Relaxed structures: Mg3AuAg2

One point defect at a time was put into Mg3AuAg2: Mg vacancy (next to 7 Ag and 1 Au); Ag vacancy (site 1 of 3); Ag-on-Au antisite. The perfect cell has 36 atoms. Its lattice was held, and the atoms relaxed.

Mg3AuAg2 (P-3m1), relaxed in r2SCAN:
{"group": "P-3m1", "cell": {"a": 4.646, "c": 11.407}, "sites": [["Ag", "1a", 0, 0, 0], ["Ag", "1b", 0, 0, 0.5], ["Ag", "2d", "1/3", "2/3", 0.3385], ["Au", "2d", "1/3", "2/3", 0.836], ["Mg", "2c", 0, 0, 0.2475], ["Mg", "2d", "1/3", "2/3", 0.085], ["Mg", "2d", "1/3", "2/3", 0.5875]]}

Mg3AuAg2 (P-3m1), relaxed in PBEsol:
{"group": "P-3m1", "cell": {"a": 4.623, "c": 11.347}, "sites": [["Ag", "1a", 0, 0, 0], ["Ag", "1b", 0, 0, 0.5], ["Ag", "2d", "1/3", "2/3", 0.6623], ["Au", "2d", "1/3", "2/3", 0.1645], ["Mg", "2c", 0, 0, 0.2479], ["Mg", "2d", "1/3", "2/3", 0.4132], ["Mg", "2d", "1/3", "2/3", 0.9152]]}

A neutral Mg vacancy (next to 7 Ag and 1 Au) in Mg3AuAg2 (P-3m1), 36-atom cell, relaxed in r2SCAN:
{"group": "P31m", "cell": {"a": 8.048, "c": 11.407}, "sites": [["Ag", "1a", 0, 0, 0.3561], ["Ag", "2b", "1/3", "2/3", 0.3383], ["Ag", "3c", 0, 0.2787, 0.6527], ["Ag", "3c", 0, 0.6648, 0.0004], ["Ag", "3c", 0, 0.6851, 0.5011], ["Au", "1a", 0, 0, 0.8294], ["Au", "2b", "1/3", "2/3", 0.8423], ["Au", "3c", 0, 0.3343, 0.1625], ["Mg", "1a", 0, 0, 0.0861], ["Mg", "2b", "1/3", "2/3", 0.0876], ["Mg", "2b", "1/3", "2/3", 0.5912], ["Mg", "3c", 0, 0.3279, 0.9119], ["Mg", "3c", 0, 0.3444, 0.4114], ["Mg", "3c", 0, 0.6479, 0.7523], ["Mg", "3c", 0, 0.6722, 0.2486]]}

A neutral Mg vacancy (next to 7 Ag and 1 Au) in Mg3AuAg2 (P-3m1), 36-atom cell, relaxed in PBEsol:
{"group": "P31m", "cell": {"a": 8.007, "c": 11.347}, "sites": [["Ag", "1a", 0, 0, 0.3558], ["Ag", "2b", "1/3", "2/3", 0.3376], ["Ag", "3c", 0, 0.2791, 0.6534], ["Ag", "3c", 0, 0.6644, 0.0003], ["Ag", "3c", 0, 0.6864, 0.5013], ["Au", "1a", 0, 0, 0.8273], ["Au", "2b", "1/3", "2/3", 0.8424], ["Au", "3c", 0, 0.3345, 0.1628], ["Mg", "1a", 0, 0, 0.0856], ["Mg", "2b", "1/3", "2/3", 0.0875], ["Mg", "2b", "1/3", "2/3", 0.5906], ["Mg", "3c", 0, 0.3274, 0.9118], ["Mg", "3c", 0, 0.3444, 0.4125], ["Mg", "3c", 0, 0.648, 0.7514], ["Mg", "3c", 0, 0.6724, 0.2493]]}

A neutral Ag vacancy (site 1 of 3) in Mg3AuAg2 (P-3m1), 36-atom cell, relaxed in r2SCAN:
{"group": "P-31m", "cell": {"a": 8.048, "c": 11.407}, "sites": [["Ag", "1b", 0, 0, 0.5], ["Ag", "2c", "1/3", "2/3", 0], ["Ag", "2d", "1/3", "2/3", 0.5], ["Ag", "6k", 0, 0.3356, 0.3352], ["Au", "6k", 0, 0.3374, 0.8349], ["Mg", "2e", 0, 0, 0.2404], ["Mg", "4h", "1/3", "2/3", 0.2473], ["Mg", "6k", 0, 0.3238, 0.0817], ["Mg", "6k", 0, 0.3319, 0.5864]]}

A neutral Ag vacancy (site 1 of 3) in Mg3AuAg2 (P-3m1), 36-atom cell, relaxed in PBEsol:
{"group": "P-31m", "cell": {"a": 8.007, "c": 11.347}, "sites": [["Ag", "1b", 0, 0, 0.5], ["Ag", "2c", "1/3", "2/3", 0], ["Ag", "2d", "1/3", "2/3", 0.5], ["Ag", "6k", 0, 0.3351, 0.3345], ["Au", "6k", 0, 0.3388, 0.834], ["Mg", "2e", 0, 0, 0.2405], ["Mg", "4h", "1/3", "2/3", 0.2479], ["Mg", "6k", 0, 0.3233, 0.0814], ["Mg", "6k", 0, 0.332, 0.5856]]}

A neutral Ag-on-Au antisite in Mg3AuAg2 (P-3m1), 36-atom cell, relaxed in r2SCAN:
{"group": "P31m", "cell": {"a": 8.048, "c": 11.407}, "sites": [["Ag", "1a", 0, 0, 0.3378], ["Ag", "1a", 0, 0, 0.8352], ["Ag", "2b", "1/3", "2/3", 0.3386], ["Ag", "3c", 0, 0.3288, 0.6633], ["Ag", "3c", 0, 0.6659, 0.4993], ["Ag", "3c", 0, 0.6719, 0.9984], ["Au", "2b", "1/3", "2/3", 0.836], ["Au", "3c", 0, 0.3339, 0.1649], ["Mg", "1a", 0, 0, 0.0879], ["Mg", "1a", 0, 0, 0.5841], ["Mg", "2b", "1/3", "2/3", 0.0848], ["Mg", "2b", "1/3", "2/3", 0.5877], ["Mg", "3c", 0, 0.3332, 0.4131], ["Mg", "3c", 0, 0.3379, 0.9165], ["Mg", "3c", 0, 0.6624, 0.7512], ["Mg", "3c", 0, 0.6663, 0.247]]}

A neutral Ag-on-Au antisite in Mg3AuAg2 (P-3m1), 36-atom cell, relaxed in PBEsol:
{"group": "P31m", "cell": {"a": 8.007, "c": 11.347}, "sites": [["Ag", "1a", 0, 0, 0.3373], ["Ag", "1a", 0, 0, 0.835], ["Ag", "2b", "1/3", "2/3", 0.3379], ["Ag", "3c", 0, 0.3294, 0.6637], ["Ag", "3c", 0, 0.666, 0.4994], ["Ag", "3c", 0, 0.671, 0.9986], ["Au", "2b", "1/3", "2/3", 0.8357], ["Au", "3c", 0, 0.3337, 0.1652], ["Mg", "1a", 0, 0, 0.0872], ["Mg", "1a", 0, 0, 0.584], ["Mg", "2b", "1/3", "2/3", 0.0846], ["Mg", "2b", "1/3", "2/3", 0.587], ["Mg", "3c", 0, 0.3332, 0.4137], ["Mg", "3c", 0, 0.3371, 0.9164], ["Mg", "3c", 0, 0.6631, 0.7509], ["Mg", "3c", 0, 0.6663, 0.2475]]}
